Relaxed structures: Y25Sb5Se19Cl

A second Cl atom was put on Se sites at different distances from the first, in Cl-doped Y5SbSe4. All runs used one cell of 50 atoms, in which the atoms and the lattice relaxed.

Y25Sb5Se19Cl (C2), relaxed in r2SCAN:
{"group": "C2", "cell": {"a": 13.782, "b": 20.61, "c": 10.157, "beta": 119.35}, "sites": [["Cl", "2a", 0, 0.4049, 0], ["Sb", "2a", 0, 0.2011, 0], ["Sb", "4c", 0.0994, 0.7, 0.3995], ["Sb", "4c", 0.2013, 0.1989, 0.7983], ["Se", "2a", 0, 0.5966, 0], ["Se", "2a", 0, 0.8008, 0], ["Se", "2a", 0, 0.9972, 0], ["Se", "4c", 0.0935, 0.9031, 0.3895], ["Se", "4c", 0.0984, 0.4962, 0.3949], ["Se", "4c", 0.099, 0.0985, 0.399], ["Se", "4c", 0.0992, 0.3017, 0.3976], ["Se", "4c", 0.199, 0.4025, 0.8011], ["Se", "4c", 0.202, 0.601, 0.7973], ["Se", "4c", 0.2023, 0.8017, 0.8019], ["Se", "4c", 0.203, 0.9961, 0.802], ["Y", "2b", 0, 0.2019, 0.5], ["Y", "2b", 0, 0.4003, 0.5], ["Y", "2b", 0, 0.5925, 0.5], ["Y", "2b", 0, 0.8067, 0.5], ["Y", "2b", 0, 0.9984, 0.5], ["Y", "4c", 0.1003, 0.6993, 0.9002], ["Y", "4c", 0.1013, 0.8997, 0.9007], ["Y", "4c", 0.1018, 0.0941, 0.9018], ["Y", "4c", 0.1032, 0.3023, 0.8945], ["Y", "4c", 0.1061, 0.5052, 0.8925], ["Y", "4c", 0.1998, 0.5937, 0.3003], ["Y", "4c", 0.2004, 0.2003, 0.3003], ["Y", "4c", 0.2023, 0.8071, 0.3033], ["Y", "4c", 0.2052, 0.9988, 0.3046], ["Y", "4c", 0.2161, 0.3997, 0.3258]]}

Y25Sb5Se19Cl (C2), relaxed in PBEsol:
{"group": "C2", "cell": {"a": 13.606, "b": 20.331, "c": 10.029, "beta": 119.39}, "sites": [["Cl", "2a", 0, 0.405, 0], ["Sb", "2a", 0, 0.2011, 0], ["Sb", "4c", 0.0994, 0.6999, 0.3996], ["Sb", "4c", 0.201, 0.1992, 0.7987], ["Se", "2a", 0, 0.5975, 0], ["Se", "2a", 0, 0.8003, 0], ["Se", "2a", 0, 0.9968, 0], ["Se", "4c", 0.0943, 0.9035, 0.3908], ["Se", "4c", 0.0985, 0.4957, 0.3956], ["Se", "4c", 0.0992, 0.0993, 0.3993], ["Se", "4c", 0.0997, 0.3012, 0.398], ["Se", "4c", 0.1993, 0.403, 0.7998], ["Se", "4c", 0.2014, 0.6011, 0.7978], ["Se", "4c", 0.2015, 0.8009, 0.8015], ["Se", "4c", 0.2021, 0.996, 0.8013], ["Y", "2b", 0, 0.2017, 0.5], ["Y", "2b", 0, 0.3994, 0.5], ["Y", "2b", 0, 0.5919, 0.5], ["Y", "2b", 0, 0.8072, 0.5], ["Y", "2b", 0, 0.9995, 0.5], ["Y", "4c", 0.1002, 0.6994, 0.9004], ["Y", "4c", 0.1016, 0.0934, 0.9016], ["Y", "4c", 0.1019, 0.8993, 0.9016], ["Y", "4c", 0.1028, 0.3041, 0.8956], ["Y", "4c", 0.1054, 0.5045, 0.8946], ["Y", "4c", 0.1997, 0.5929, 0.3], ["Y", "4c", 0.2005, 0.2003, 0.3003], ["Y", "4c", 0.2016, 0.8074, 0.3025], ["Y", "4c", 0.204, 0.9999, 0.3036], ["Y", "4c", 0.214, 0.3992, 0.3215]]}

Y25Sb5Se18Cl2 (C2), close pair, relaxed in r2SCAN:
{"group": "C2", "cell": {"a": 13.813, "b": 20.616, "c": 10.171, "beta": 119.54}, "sites": [["Cl", "2a", 0, 0.4085, 0], ["Cl", "2a", 0, 0.585, 0], ["Sb", "2a", 0, 0.2019, 0], ["Sb", "4c", 0.0987, 0.6982, 0.396], ["Sb", "4c", 0.2033, 0.1977, 0.7994], ["Se", "2a", 0, 0.8004, 0], ["Se", "2a", 0, 0.9967, 0], ["Se", "4c", 0.0931, 0.9032, 0.3893], ["Se", "4c", 0.0946, 0.0985, 0.3918], ["Se", "4c", 0.0984, 0.4968, 0.3919], ["Se", "4c", 0.0988, 0.3022, 0.3987], ["Se", "4c", 0.2009, 0.6019, 0.7981], ["Se", "4c", 0.2011, 0.4001, 0.7964], ["Se", "4c", 0.2045, 0.8042, 0.7978], ["Se", "4c", 0.2046, 0.9968, 0.8039], ["Y", "2b", 0, 0.2015, 0.5], ["Y", "2b", 0, 0.403, 0.5], ["Y", "2b", 0, 0.5916, 0.5], ["Y", "2b", 0, 0.8044, 0.5], ["Y", "2b", 0, 0.9996, 0.5], ["Y", "4c", 0.1023, 0.0942, 0.903], ["Y", "4c", 0.1045, 0.8993, 0.9037], ["Y", "4c", 0.1048, 0.3028, 0.8955], ["Y", "4c", 0.1088, 0.7088, 0.8922], ["Y", "4c", 0.1114, 0.4998, 0.8849], ["Y", "4c", 0.2007, 0.8057, 0.3012], ["Y", "4c", 0.2018, 0.2005, 0.3009], ["Y", "4c", 0.2076, 0.9998, 0.3044], ["Y", "4c", 0.2137, 0.5929, 0.321], ["Y", "4c", 0.2152, 0.4001, 0.3239]]}

Y25Sb5Se18Cl2 (C2), close pair, relaxed in PBEsol:
{"group": "C2", "cell": {"a": 13.649, "b": 20.319, "c": 10.036, "beta": 119.54}, "sites": [["Cl", "2a", 0, 0.409, 0], ["Cl", "2a", 0, 0.5884, 0], ["Sb", "2a", 0, 0.2018, 0], ["Sb", "4c", 0.0991, 0.6983, 0.3966], ["Sb", "4c", 0.2024, 0.1984, 0.7997], ["Se", "2a", 0, 0.7997, 0], ["Se", "2a", 0, 0.9961, 0], ["Se", "4c", 0.094, 0.9035, 0.3909], ["Se", "4c", 0.0949, 0.0993, 0.3924], ["Se", "4c", 0.0982, 0.4964, 0.3928], ["Se", "4c", 0.0991, 0.3014, 0.3989], ["Se", "4c", 0.2006, 0.6016, 0.7979], ["Se", "4c", 0.2013, 0.401, 0.7959], ["Se", "4c", 0.2035, 0.8029, 0.7979], ["Se", "4c", 0.2036, 0.9965, 0.8028], ["Y", "2b", 0, 0.0003, 0.5], ["Y", "2b", 0, 0.2013, 0.5], ["Y", "2b", 0, 0.4014, 0.5], ["Y", "2b", 0, 0.5915, 0.5], ["Y", "2b", 0, 0.8053, 0.5], ["Y", "4c", 0.1022, 0.0934, 0.903], ["Y", "4c", 0.1037, 0.3049, 0.8967], ["Y", "4c", 0.1045, 0.8988, 0.9035], ["Y", "4c", 0.1076, 0.7072, 0.8931], ["Y", "4c", 0.1108, 0.4998, 0.8879], ["Y", "4c", 0.2003, 0.8063, 0.3012], ["Y", "4c", 0.2015, 0.2003, 0.3007], ["Y", "4c", 0.2057, 0.0006, 0.3041], ["Y", "4c", 0.2128, 0.5925, 0.319], ["Y", "4c", 0.213, 0.3994, 0.3201]]}

Y25Sb5Se18Cl2 (P1), middle pair, relaxed in r2SCAN:
50
Lattice="8.2915 -5.8628 -0.0085 6.2352 2.9401 -10.3092 6.2262 2.9569 10.3085" pbc="T T T"
Se 12.485 -2.856 -8.279
Se 8.322 2.894 -8.21
Y 8.291 -0.01 -8.132
Y 12.452 -0.003 -8.139
Y 6.175 2.881 -6.195
Se 6.242 -0.038 -6.132
Se 10.349 -0.007 -6.098
Se 14.543 0.031 -6.142
Se 12.422 -2.914 -4.182
Se 8.295 3.005 -4.211
Y 12.46 0.03 -4.114
Y 8.246 0.164 -4.081
Se 12.41 2.863 -4.134
Y 6.235 2.912 -2.161
Y 10.378 2.943 -2.187
Y 10.455 -2.891 -2.096
Se 6.165 0.011 -2.126
Se 10.375 0.008 -2.089
Se 14.588 0.015 -2.125
Y 8.155 0.013 -0.195
Y 12.594 0.015 -0.147
Sb 8.306 -2.91 -0.014
Sb 12.464 -2.902 0.042
Y 4.18 0.017 -0.029
Y 16.594 0.014 0.044
Y 20.734 0.03 0.005
Sb 8.329 2.93 0.034
Sb 12.435 2.938 0.012
Sb 16.58 2.967 -0.001
Se 6.258 -0.004 2.055
Se 14.502 0.022 2.096
Y 10.384 -3.077 2.183
Cl 10.381 0.003 2.19
Y 6.23 2.945 2.221
Y 10.381 3.157 2.225
Y 16.699 -0.014 3.987
Y 4.209 0.099 4.126
Se 12.429 -2.872 4.163
Y 12.495 0.01 4.185
Y 8.167 0.078 4.235
Se 8.315 2.97 4.202
Se 10.359 0.023 6.09
Cl 14.603 0.014 6.117
Y 6.203 2.717 6.115
Y 10.401 -2.882 6.167
Y 10.412 2.937 6.177
Y 8.291 0.041 8.091
Se 12.464 -2.88 8.206
Y 12.365 0.075 8.152
Se 8.266 2.996 8.189

Y25Sb5Se18Cl2 (P1), middle pair, relaxed in PBEsol:
50
Lattice="8.1817 -5.7877 -0.0028 6.1391 2.8929 -10.1648 6.1453 2.9114 10.1739" pbc="T T T"
Y 14.308 -2.895 -10.153
Se 12.264 -2.841 -8.123
Se 8.19 2.839 -8.117
Y 8.182 -0.02 -7.995
Y 12.275 0.005 -7.993
Y 6.124 2.875 -6.119
Se 6.131 -0.026 -6.038
Se 10.221 -0.008 -6.006
Se 14.335 0.018 -6.036
Cl 8.267 -2.913 -4.079
Se 12.265 -2.885 -4.142
Se 8.183 2.907 -4.145
Se 12.248 2.887 -4.097
Y 8.15 0.042 -4.037
Y 12.292 0.024 -4.04
Y 10.232 2.898 -2.164
Y 10.267 -2.862 -2.136
Se 6.081 0.009 -2.083
Se 14.375 0.008 -2.075
Y 6.142 2.891 -2.149
Se 10.23 0.011 -2.04
Y 8.051 0.005 -0.16
Y 12.4 0.009 -0.127
Sb 8.189 -2.878 -0.004
Sb 12.27 -2.874 0.026
Y 4.109 0.01 -0.001
Y 16.35 0.003 0.033
Sb 8.207 2.885 0.029
Sb 12.265 2.894 0.023
Se 6.163 0.008 2.024
Se 14.294 0.01 2.044
Y 10.23 -3.041 2.173
Y 14.325 -2.877 2.19
Cl 10.301 -0.001 2.167
Y 10.23 3.065 2.2
Y 4.124 0.05 4.046
Y 16.362 -0.023 4.018
Se 12.256 -2.863 4.116
Y 8.078 0.041 4.133
Se 8.198 2.902 4.144
Y 12.437 0.001 4.2
Se 10.225 0.015 5.99
Y 10.247 -2.864 6.107
Y 6.123 2.825 6.06
Y 10.238 2.897 6.115
Y 8.19 0.021 7.99
Y 12.249 0.042 7.986
Se 12.29 -2.866 8.125
Se 8.162 2.932 8.115
Sb 10.236 0.016 10.163

Y25Sb5Se18Cl2 (P1), far pair, relaxed in r2SCAN:
50
Lattice="8.2957 -5.8683 -0.0017 6.2327 2.9467 -10.3214 6.2278 2.9456 10.3182" pbc="T T T"
Sb 10.33 0.039 -10.268
Se 12.527 -2.931 -8.304
Y 12.444 -0.02 -8.122
Cl 8.313 2.973 -8.105
Y 10.546 -2.883 -6.31
Se 14.551 -0.002 -6.151
Y 14.364 -2.956 -6.087
Se 6.252 -0.019 -6.123
Se 10.342 0.024 -6.129
Y 12.442 -0.016 -4.18
Se 12.513 2.849 -4.152
Se 8.296 3.044 -4.233
Se 12.382 -2.913 -4.135
Y 4.181 0.06 -4.112
Y 8.294 0.258 -4.135
Y 6.214 2.903 -2.213
Y 10.39 2.973 -2.203
Y 10.458 -2.95 -2.096
Se 6.299 -0.019 -2.138
Se 10.376 -0.005 -2.104
Se 14.524 0.017 -2.091
Y 4.289 0.006 -0.193
Sb 8.314 -2.948 0.007
Sb 12.464 -2.943 0.043
Y 8.292 0.001 0.006
Y 12.453 0.009 0.027
Y 16.627 0.036 0.029
Sb 8.306 2.955 -0.011
Sb 12.474 2.96 0.015
Se 10.328 0.084 2.041
Se 14.542 -0.053 2.134
Se 6.198 -0.01 2.075
Y 10.383 -2.733 2.201
Y 14.525 2.755 2.208
Y 6.229 2.935 2.197
Y 10.39 2.964 2.205
Y 12.324 -0.003 4.003
Y 8.304 0.009 4.123
Se 12.457 -2.916 4.187
Y 4.276 0.019 4.241
Se 8.29 2.981 4.222
Se 10.397 0.038 6.134
Cl 14.52 -0.033 6.088
Y 10.392 -2.912 6.174
Y 6.203 2.707 6.199
Y 8.303 0.045 8.13
Se 12.4 -2.897 8.182
Y 12.365 0.021 8.244
Se 8.292 2.96 8.215
Y 14.383 -2.929 10.142

Y25Sb5Se18Cl2 (P1), far pair, relaxed in PBEsol:
50
Lattice="8.1865 -5.7897 -0.0007 6.1535 2.913 -10.1748 6.1496 2.9099 10.1716" pbc="T T T"
Sb 10.2 0.04 -10.132
Se 12.349 -2.882 -8.173
Cl 8.206 2.942 -8.058
Y 12.287 0 -8.002
Y 10.367 -2.843 -6.207
Se 14.356 0.005 -6.054
Y 14.221 -2.911 -6.03
Se 6.165 -0.013 -6.022
Se 10.23 0.022 -6.039
Se 8.197 3 -4.172
Se 12.248 -2.881 -4.102
Y 12.284 -0.006 -4.095
Y 8.206 0.228 -4.074
Se 12.336 2.839 -4.108
Y 4.114 0.033 -4.042
Y 6.148 2.885 -2.19
Y 10.25 2.93 -2.178
Y 10.307 -2.9 -2.11
Se 6.214 -0.007 -2.1
Se 10.248 0.005 -2.055
Se 14.336 0.025 -2.045
Y 4.221 0.008 -0.169
Sb 8.208 -2.9 -0.001
Sb 12.297 -2.896 0.03
Y 8.185 0.01 0.005
Y 12.295 0.018 0.024
Y 16.409 0.042 0.029
Sb 8.2 2.922 -0.002
Sb 12.314 2.93 0.019
Se 6.12 -0.003 2.034
Se 10.207 0.08 2.016
Se 14.349 -0.041 2.085
Y 10.246 -2.714 2.18
Y 14.343 2.746 2.2
Y 6.148 2.9 2.181
Y 10.255 2.928 2.192
Y 12.192 0.008 3.968
Se 12.29 -2.881 4.14
Y 4.196 0.001 4.147
Y 8.194 0.013 4.054
Se 8.184 2.946 4.167
Se 10.252 0.033 6.037
Cl 14.337 -0.033 6.002
Y 10.246 -2.865 6.105
Y 6.129 2.717 6.127
Y 8.196 0.042 7.999
Se 12.242 -2.865 8.089
Y 12.219 0.023 8.085
Se 8.187 2.925 8.118
Y 14.216 -2.881 10.028
